Relaxed structures: Fe2Ga2S5

In Fe2Ga2S5, every Fe atom was replaced by Cr, Co, Ni or Cu. Each began in the structure of Fe2Ga2S5, and the atoms and the lattice relaxed within its symmetry.

Fe2Ga2S5 (P63/mmc), relaxed in r2SCAN+rVV10 (VASP):
{"group": "P6_3/mmc", "cell": {"a": 3.508, "c": 28.846}, "sites": [["Fe", "4e", 0, 0, 0.2042], ["Ga", "4f", "1/3", "2/3", 0.5925], ["S", "2c", "1/3", "2/3", 0.25], ["S", "4f", "1/3", "2/3", 0.0551], ["S", "4f", "1/3", "2/3", 0.6698]]}

Fe2Ga2S5 (P63/mmc), relaxed in rev-vdW-DF2 (VASP):
{"group": "P6_3/mmc", "cell": {"a": 3.521, "c": 28.678}, "sites": [["Fe", "4e", 0, 0, 0.2058], ["Ga", "4f", "1/3", "2/3", 0.593], ["S", "2c", "1/3", "2/3", 0.25], ["S", "4f", "1/3", "2/3", 0.0545], ["S", "4f", "1/3", "2/3", 0.672]]}

Cr2Ga2S5 (P63/mmc), spin-polarized, relaxed in rev-vdW-DF2 (VASP):
{"group": "P6_3/mmc", "cell": {"a": 3.592, "c": 29.735}, "sites": [["Cr", "4e", 0, 0, 0.2034], ["Ga", "4f", "1/3", "2/3", 0.587], ["S", "2c", "1/3", "2/3", 0.25], ["S", "4f", "1/3", "2/3", 0.0512], ["S", "4f", "1/3", "2/3", 0.6634]]}

Co2Ga2S5 (P63/mmc), spin-polarized, relaxed in rev-vdW-DF2 (VASP):
{"group": "P6_3/mmc", "cell": {"a": 3.546, "c": 28.746}, "sites": [["Co", "4e", 0, 0, 0.2045], ["Ga", "4f", "1/3", "2/3", 0.5924], ["S", "2c", "1/3", "2/3", 0.25], ["S", "4f", "1/3", "2/3", 0.0544], ["S", "4f", "1/3", "2/3", 0.6709]]}

Ni2Ga2S5 (P63/mmc), relaxed in rev-vdW-DF2 (VASP):
{"group": "P6_3/mmc", "cell": {"a": 3.594, "c": 28.744}, "sites": [["Ga", "4f", "1/3", "2/3", 0.5916], ["Ni", "4e", 0, 0, 0.204], ["S", "2c", "1/3", "2/3", 0.25], ["S", "4f", "1/3", "2/3", 0.0544], ["S", "4f", "1/3", "2/3", 0.6697]]}

Cu2Ga2S5 (P63/mmc), unstable to distortion according to a learned potential, relaxed in rev-vdW-DF2 (VASP):
{"group": "P6_3/mmc", "cell": {"a": 3.629, "c": 29.521}, "sites": [["Cu", "4e", 0, 0, 0.2021], ["Ga", "4f", "1/3", "2/3", 0.5887], ["S", "2c", "1/3", "2/3", 0.25], ["S", "4f", "1/3", "2/3", 0.053], ["S", "4f", "1/3", "2/3", 0.6644]]}

Co2Ga2S5 (P63/mmc), held on the lattice of Fe2Ga2S5, spin-polarized, relaxed in r2SCAN+rVV10 (VASP):
{"group": "P6_3/mmc", "cell": {"a": 3.508, "c": 28.836}, "sites": [["Co", "4e", 0, 0, 0.2041], ["Ga", "4f", "1/3", "2/3", 0.5912], ["S", "2c", "1/3", "2/3", 0.25], ["S", "4f", "1/3", "2/3", 0.0538], ["S", "4f", "1/3", "2/3", 0.668]]}

Co2Ga2S5 (P63/mmc), held on the lattice of Fe2Ga2S5, spin-polarized, relaxed in rev-vdW-DF2 (VASP):
{"group": "P6_3/mmc", "cell": {"a": 3.521, "c": 28.672}, "sites": [["Co", "4e", 0, 0, 0.2043], ["Ga", "4f", "1/3", "2/3", 0.5917], ["S", "2c", "1/3", "2/3", 0.25], ["S", "4f", "1/3", "2/3", 0.0533], ["S", "4f", "1/3", "2/3", 0.6704]]}
